Bi4Se3S3 (P2/m)

Bi4Se3S3 was modelled from Sb2Te3 (R-3m) by replacing Te by Se, then replacing Sb by Bi, then replacing 50% of the Se by S in an ordered pattern.

PBE+D3(BJ): plane-wave DFT (our DFT code), gave the structure
G0W0@PBE: many-body GW (VASP), at the PBE+D3(BJ) geometry
SevenNet-l3i5+D3(BJ): machine-learned potential, relaxed for itself

Computing times, on virtual CPUs of a shared Intel Xeon (Granite Rapids) server
Method | k-points | One run
PBE+D3(BJ) (our DFT code) | 6×4×3 | 89 s on 1 CPU
r2SCAN+D4 (our DFT code) | 6×4×3 | 81 s on 1 CPU
PBE0 (VASP) | 4×2×2 | not given
G0W0@PBE (VASP) | 3×2×1 | not given
SevenNet-l3i5+D3(BJ) | n/a | under 1 s on 1 CPU
One run is the wall time to compute the 10-atom cell from scratch, at fixed geometry with those k-points, plus any analysis of its bands, orbitals and charges, which differs between methods.

The G0W0@PBE gap is rough, as its k-mesh is coarse. Spin-orbit coupling is left out of the properties listed below, though the crystal holds Bi. The formation energy's elemental references include the S8 molecule.

Property | PBE+D3(BJ) | G0W0@PBE | SevenNet-l3i5+D3(BJ)
Band gap (eV) | 0.34 | 0.59 | n/a
Formation energy (eV/atom) | −0.435 | n/a | −0.433
Volume per atom (Å³) | 26.93 | n/a | 26.80
Bulk modulus (GPa) | 37 | n/a | 30
Harmonic-mean electron mass (m_e) | 0.150 | n/a | n/a

In PBE+D3(BJ) the gap is direct in this ordered cell; the valence edge is mainly Se p and S p; the conduction edge is mainly Bi p. The hybrid PBE0 in the program VASP disagrees on the band gap, giving 1.47 eV. r2SCAN+D4 in our DFT code disagrees on the band gap, giving 0.84 eV.

At 0 K, PBE+D3(BJ) finds no imaginary vibration at the zone centre. Its PBE+D3(BJ) energy of mixing from Bi2Se3 and Bi2S3 in the R-3m structure is +7 meV/atom.

Monoclinic, P2/m (No. 10), with a = 7.046 Å, b = 4.076 Å, c = 9.640 Å, β = 103.5°
Bi 2n (0.101, 1/2, 0.803), 2m (0.399, 0, 0.206)
S 2m (0.218, 0, 0.651), 1a (0, 0, 0)
Se 2n (0.285, 1/2, 0.377), 1e (1/2, 1/2, 0)